Relaxed structures: Fe3Ga

The amount of Ag in Fe3Ga was varied, by putting it in place of one Fe atom in cells of 24, 16 and 8 atoms. In each cell the atoms and the lattice relaxed.

Ag substituting for Fe in Fe3Ga (P63/mmc), 5.56% Ag, spin-polarized, relaxed in PBEsol:
24
Lattice="-2.5646 -4.4484 4.1571 5.1217 0 4.1526 -2.5646 4.4484 4.1571" pbc="T T T"
Fe -1.264 -0.684 3.071
Fe 1.266 -0.69 3.071
Fe 0.007 1.425 3.124
Fe -1.385 -3.789 5.191
Ga -2.613 -1.477 5.211
Ag -0.003 -1.521 5.194
Ga 2.607 -1.477 5.178
Fe 3.898 0.719 5.198
Fe -1.268 0.766 5.189
Fe 1.262 0.766 5.2
Fe -2.553 3.006 5.183
Ga -0.003 2.958 5.194
Ga -2.578 1.464 7.218
Ga 0.007 -2.984 7.328
Fe 2.558 -3.007 7.271
Fe -3.906 -0.706 7.272
Fe -1.273 -0.69 7.318
Fe 1.257 -0.684 7.318
Fe -0.013 1.425 7.265
Ga 2.558 1.5 7.271
Fe 1.335 3.743 7.274
Fe 1.217 0.719 9.344
Fe -0.018 -1.442 9.364
Fe -1.186 0.66 9.355

Ag substituting for Fe in Fe3Ga (P63/mmc), 5.56% Ag, spin-polarized, relaxed in r2SCAN:
24
Lattice="-2.5969 -4.5532 4.2619 5.1688 0 4.2465 -2.5969 4.5532 4.2619" pbc="T T T"
Fe 1.258 -0.682 3.147
Fe -1.285 -0.686 3.157
Fe -0.002 1.494 3.225
Fe -1.406 -3.907 5.308
Ag -0.01 -1.604 5.321
Ga -2.635 -1.527 5.343
Ga 2.614 -1.527 5.299
Fe 3.942 0.709 5.33
Fe -1.264 0.76 5.315
Fe 1.244 0.76 5.327
Ga -0.01 3.034 5.321
Fe -2.596 3.053 5.318
Fe 2.574 -3.036 7.444
Fe -3.957 -0.688 7.434
Ga -2.614 1.504 7.4
Fe -0.019 1.494 7.416
Ga 2.574 1.547 7.444
Ga -0.004 -3.05 7.504
Fe -1.279 -0.682 7.495
Fe 1.264 -0.686 7.485
Fe 1.339 3.865 7.47
Fe -0.021 -1.501 9.586
Fe -1.212 0.647 9.596
Fe 1.206 0.709 9.558

Ag substituting for Fe in Fe3Ga (P63/mmc), 8.33% Ag, spin-polarized, relaxed in PBEsol:
16
Lattice="5.1397 0 0 -2.5698 4.4819 0 0 0 8.3182" pbc="T T T"
Fe 1.215 0.702 1.04
Fe 3.924 0.702 1.04
Ag 2.57 2.918 1.04
Ga 0 2.997 1.04
Fe 0 1.448 3.111
Ga 2.57 1.481 3.195
Fe -1.31 3.797 3.163
Fe 1.31 3.797 3.163
Fe 1.204 0.722 5.199
Fe 3.935 0.722 5.199
Ga 0 2.986 5.199
Fe 2.57 3.06 5.199
Ga 2.57 1.481 7.203
Fe -1.31 3.797 7.235
Fe 1.31 3.797 7.235
Fe 0 1.448 7.287

Ag substituting for Fe in Fe3Ga (P63/mmc), 8.33% Ag, spin-polarized, relaxed in r2SCAN:
16
Lattice="5.1857 0 0 -2.5929 4.5902 0 0 0 8.529" pbc="T T T"
Fe 1.216 0.703 1.066
Fe 3.97 0.703 1.066
Ag 2.593 2.964 1.066
Ga 0 3.061 1.066
Fe 0 1.532 3.192
Fe -1.325 3.917 3.236
Fe 1.325 3.917 3.236
Ga 2.593 1.524 3.262
Fe 1.215 0.7 5.331
Fe 3.971 0.7 5.331
Ga 0 3.041 5.331
Fe 2.593 3.069 5.331
Ga 2.593 1.524 7.4
Fe -1.325 3.917 7.425
Fe 1.325 3.917 7.425
Fe 0 1.532 7.469

Ag substituting for Fe in Fe3Ga (P63/mmc), 16.7% Ag, spin-polarized, relaxed in PBEsol:
8
Lattice="0 0 4.2018 5.1762 0 0 -2.5881 4.555 0" pbc="T T T"
Fe 1.199 0.712 1.05
Fe 3.977 0.712 1.05
Ga 0 3.04 1.05
Ag 2.588 2.967 1.05
Fe 0 1.497 3.151
Ga 2.588 1.491 3.151
Fe -1.266 3.9 3.151
Fe 1.266 3.9 3.151

Ag substituting for Fe in Fe3Ga (P63/mmc), 16.7% Ag, spin-polarized, relaxed in r2SCAN:
8
Lattice="0 0 4.2614 5.244 0 0 -2.622 4.6967 0" pbc="T T T"
Fe 1.213 0.713 1.065
Fe 4.031 0.713 1.065
Ag 2.622 3.029 1.065
Ga 0 3.127 1.065
Ga 2.622 1.537 3.196
Fe 0 1.585 3.196
Fe -1.293 4.042 3.196
Fe 1.293 4.042 3.196
